TiCr5Si2 (P-4m2)

TiCr5Si2 was modelled from V3Si (Pm-3n) by replacing V by Ti, then replacing 83.3% of the Ti by Cr in an ordered pattern.

Method
VASP relaxed the cell in r2SCAN, with PBE PAW potentials (Si, Ti_sv, Cr), a 450 eV cutoff, Gaussian smearing of 0.1 eV. That geometry also served for RPA@r2SCAN (VASP). A copy was also relaxed with PBEsol (VASP).

Computing times, on virtual CPUs of a shared Intel Xeon server
Method | k-points | One run
r2SCAN (VASP) | 8×8×8 | not given
r2SCAN (GPAW) | 8×8×8 | 2.9 min on 8 CPUs
PBEsol (VASP) | 8×8×8 | not given
MS1 (VASP) | 8×8×8 | not given
RPA@r2SCAN (VASP) | n/a | not given
One run is the wall time to compute the 8-atom cell from scratch, at fixed geometry with those k-points, plus any analysis of its bands, orbitals and charges, which differs between methods. The RPA's time for a cell covers about twenty starts of its program, on the primitive cell and several k-meshes, which count as one run.

The properties listed below are for a state with no moment on Cr. The RPA's numerical error is about 5 meV per atom in a crystal with a clear gap and 15 in one without, or at times three times that, so it doesn't resolve smaller differences. Its formation energies count from magnetic elements whose own energies can be 0.1 to 0.2 eV per atom off. The density of states is a broadened average over interpolated bands, and can be 20% or more from the value at the Fermi level itself.

Properties
Property | r2SCAN | PBEsol | RPA@r2SCAN
Formation energy (eV/atom) | −0.202 | −0.427 | −0.318
Volume per atom (Å³) | 11.77 | 11.64 | n/a
Density of states within 0.4 eV of E_F (states/eV per atom) | 0.59 | 0.63 | n/a

It has no band gap in r2SCAN, and the states at the Fermi level are mainly Cr d.

Stability
At 0 K, the machine-learned potential MACE-MPA-0 finds no imaginary vibration in a supercell of 64 atoms. In RPA@r2SCAN (VASP), at the r2SCAN geometry, this crystal's energy of mixing from Ti3Si and Cr3Si in the Pm-3n structure is −20.8 meV/atom.

Structure
The crystal is tetragonal (P-4m2). Its primitive cell in extended XYZ format, in Å:
8
Lattice="4.5537 0 0 0 4.5537 0 0 0 4.54" pbc="T T T"
Si 0 0 4.506
Si 2.277 2.277 2.304
Cr 1.161 0 2.267
Cr 3.392 0 2.267
Cr 2.277 3.438 0.003
Cr 2.277 1.115 0.003
Cr 0 2.277 3.405
Ti 0 2.277 1.135